Relaxed structures: CoPd

A uniaxial stress strained CoPd along [11-20]. Positive strain is tensile. The atoms and the rest of the lattice relaxed, so that the only stress is the imposed one.

CoPd (P-6m2), -2.4% uniaxial strain along [11-20], spin-polarized, relaxed in PBEsol (VASP):
{"group": "Amm2", "cell": {"a": 4.209, "b": 2.589, "c": 4.636}, "sites": [["Co", "2b", 0.5, 0, 0.6692], ["Pd", "2a", 0, 0, 0.9975]]}

CoPd (P-6m2), -1.2% uniaxial strain along [11-20], spin-polarized, relaxed in PBEsol (VASP):
{"group": "Amm2", "cell": {"a": 4.198, "b": 2.62, "c": 4.615}, "sites": [["Co", "2b", 0.5, 0, 0.6679], ["Pd", "2a", 0, 0, 0.9988]]}

CoPd (P-6m2), +1.2% uniaxial strain along [11-20], spin-polarized, relaxed in PBEsol (VASP):
{"group": "Amm2", "cell": {"a": 4.176, "b": 2.684, "c": 4.572}, "sites": [["Co", "2b", 0.5, 0, 0.3346], ["Pd", "2a", 0, 0, 0.9987]]}

CoPd (P-6m2), +2.4% uniaxial strain along [11-20], spin-polarized, relaxed in PBEsol (VASP):
{"group": "Amm2", "cell": {"a": 4.164, "b": 2.716, "c": 4.549}, "sites": [["Co", "2b", 0.5, 0, 0.336], ["Pd", "2a", 0, 0, 0.9973]]}

CoPd (P-6m2), +2.4% uniaxial strain along [11-20], other dimensions held, spin-polarized, relaxed in PBEsol (VASP):
{"group": "Amm2", "cell": {"a": 4.186, "b": 2.716, "c": 4.594}, "sites": [["Co", "2b", 0.5, 0, 0.335], ["Pd", "2a", 0, 0, 0.9983]]}
